Relaxed structures: TaW4MoN6

In TaW4MoN6, every N atom was replaced by C, P or As. Each began in the structure of TaW4MoN6, and the atoms and the lattice relaxed within its symmetry.

TaW4MoN6 (P3m1), relaxed in PBEsol (Quantum ESPRESSO):
{"group": "P3m1", "cell": {"a": 2.93, "c": 18.959}, "sites": [["Mo", "1b", "1/3", "2/3", 0.4486], ["N", "1b", "1/3", "2/3", 0.0103], ["N", "1b", "1/3", "2/3", 0.3445], ["N", "1b", "1/3", "2/3", 0.6773], ["N", "1c", "2/3", "1/3", 0.1782], ["N", "1c", "2/3", "1/3", 0.5092], ["N", "1c", "2/3", "1/3", 0.8428], ["Ta", "1c", "2/3", "1/3", 0.6135], ["W", "1b", "1/3", "2/3", 0.115], ["W", "1b", "1/3", "2/3", 0.7803], ["W", "1c", "2/3", "1/3", 0.2828], ["W", "1c", "2/3", "1/3", 0.9474]]}

TaW4MoC6 (P3m1), unstable to distortion according to a learned potential, relaxed in PBEsol (Quantum ESPRESSO):
{"group": "P3m1", "cell": {"a": 3.124, "c": 17.838}, "sites": [["C", "1b", "1/3", "2/3", 0.0075], ["C", "1b", "1/3", "2/3", 0.3392], ["C", "1b", "1/3", "2/3", 0.6749], ["C", "1c", "2/3", "1/3", 0.1735], ["C", "1c", "2/3", "1/3", 0.5036], ["C", "1c", "2/3", "1/3", 0.841], ["Mo", "1b", "1/3", "2/3", 0.4502], ["Ta", "1c", "2/3", "1/3", 0.6192], ["W", "1b", "1/3", "2/3", 0.1184], ["W", "1b", "1/3", "2/3", 0.7856], ["W", "1c", "2/3", "1/3", 0.2848], ["W", "1c", "2/3", "1/3", 0.9518]]}

TaW4MoP6 (P3m1), unstable to distortion according to a learned potential, relaxed in PBEsol (Quantum ESPRESSO):
{"group": "P3m1", "cell": {"a": 2.991, "c": 24.697}, "sites": [["Mo", "1b", "1/3", "2/3", 0.4424], ["P", "1b", "1/3", "2/3", 0.0143], ["P", "1b", "1/3", "2/3", 0.3444], ["P", "1b", "1/3", "2/3", 0.6839], ["P", "1c", "2/3", "1/3", 0.1793], ["P", "1c", "2/3", "1/3", 0.5085], ["P", "1c", "2/3", "1/3", 0.8491], ["Ta", "1c", "2/3", "1/3", 0.6089], ["W", "1b", "1/3", "2/3", 0.1124], ["W", "1b", "1/3", "2/3", 0.7819], ["W", "1c", "2/3", "1/3", 0.2774], ["W", "1c", "2/3", "1/3", 0.9473]]}

TaW4MoAs6 (P3m1), relaxed in PBEsol (Quantum ESPRESSO):
{"group": "P3m1", "cell": {"a": 2.978, "c": 26.672}, "sites": [["As", "1b", "1/3", "2/3", 0.0157], ["As", "1b", "1/3", "2/3", 0.347], ["As", "1b", "1/3", "2/3", 0.6849], ["As", "1c", "2/3", "1/3", 0.1811], ["As", "1c", "2/3", "1/3", 0.5101], ["As", "1c", "2/3", "1/3", 0.8501], ["Mo", "1b", "1/3", "2/3", 0.4416], ["Ta", "1c", "2/3", "1/3", 0.6075], ["W", "1b", "1/3", "2/3", 0.1107], ["W", "1b", "1/3", "2/3", 0.7799], ["W", "1c", "2/3", "1/3", 0.276], ["W", "1c", "2/3", "1/3", 0.9452]]}

TaW4MoC6 (P3m1), held on the lattice of TaW4MoN6, relaxed in r2SCAN (VASP):
{"group": "P3m1", "cell": {"a": 2.953, "c": 19.021}, "sites": [["C", "1b", "1/3", "2/3", 0.0099], ["C", "1b", "1/3", "2/3", 0.3421], ["C", "1b", "1/3", "2/3", 0.6779], ["C", "1c", "2/3", "1/3", 0.1759], ["C", "1c", "2/3", "1/3", 0.5071], ["C", "1c", "2/3", "1/3", 0.8435], ["Mo", "1b", "1/3", "2/3", 0.4478], ["Ta", "1c", "2/3", "1/3", 0.6177], ["W", "1b", "1/3", "2/3", 0.1149], ["W", "1b", "1/3", "2/3", 0.783], ["W", "1c", "2/3", "1/3", 0.2814], ["W", "1c", "2/3", "1/3", 0.9485]]}

TaW4MoC6 (P3m1), held on the lattice of TaW4MoN6, relaxed in PBEsol (Quantum ESPRESSO):
{"group": "P3m1", "cell": {"a": 2.93, "c": 18.959}, "sites": [["C", "1b", "1/3", "2/3", 0.0101], ["C", "1b", "1/3", "2/3", 0.3427], ["C", "1b", "1/3", "2/3", 0.6779], ["C", "1c", "2/3", "1/3", 0.1764], ["C", "1c", "2/3", "1/3", 0.5072], ["C", "1c", "2/3", "1/3", 0.8436], ["Mo", "1b", "1/3", "2/3", 0.4477], ["Ta", "1c", "2/3", "1/3", 0.6169], ["W", "1b", "1/3", "2/3", 0.115], ["W", "1b", "1/3", "2/3", 0.7825], ["W", "1c", "2/3", "1/3", 0.2816], ["W", "1c", "2/3", "1/3", 0.9484]]}
